CaTeO4 (P6222)

CaTeO4 was modelled from CaSO4 (P6222) by replacing S by Te.

Method
The geometry is from PBEsol (Quantum ESPRESSO, 80 Ry cutoff) under symmetry constraints. Single-point runs followed with the hybrid HSE06@PBE (GPAW) and mBJ (VASP). Values from the machine-learned potential MACE-MPA-0 follow a separate relaxation.

Computing times, on virtual CPUs of a shared server
Method | k-points | One run
PBEsol (Quantum ESPRESSO) | 3×3×3 | 3.2 min on 4 CPUs
mBJ (VASP) | 3×3×3 | not given
HSE06@PBE (GPAW) | 2×2×2 | not given
MACE-MPA-0 | n/a | under 1 s on 1 CPU
One run is the wall time to compute the 18-atom cell from scratch, at fixed geometry with those k-points, plus any analysis of its bands, orbitals and charges, which differs between methods.

A machine-learned potential finds that this structure, once disturbed, distorts and gains at least 13 meV per atom. Spin-orbit coupling is left out of the properties listed below, though the crystal holds Te.

Properties
Property | Method and value
Band gap (eV) | PBEsol gives 2.42, HSE06@PBE gives 4.22, mBJ gives 4.82
Formation energy (eV/atom) | PBEsol gives −1.593, MACE-MPA-0 gives −1.829
Volume per atom (Å³) | PBEsol gives 18.30, MACE-MPA-0 gives 19.01
Bulk modulus (GPa) | MACE-MPA-0 gives 53

In PBEsol the gap is direct; the valence edge is mainly O p; the conduction edge is mainly O p and Te s.

Stability
At 0 K, MACE-MPA-0 finds it unstable, with imaginary vibration at the zone centre (down to 38i cm⁻¹).

Structure
Hexagonal, P6222 (No. 180), with a = 7.312 Å, c = 7.113 Å
O 12k (0.1528, 0.7155, 0.000)
Te 3d (0, 1/2, 0.167)
Ca 3c (1/2, 0, 0)

Ca has 8 O at 2.34 to 2.76 Å; Te has 4 O at 1.84 Å.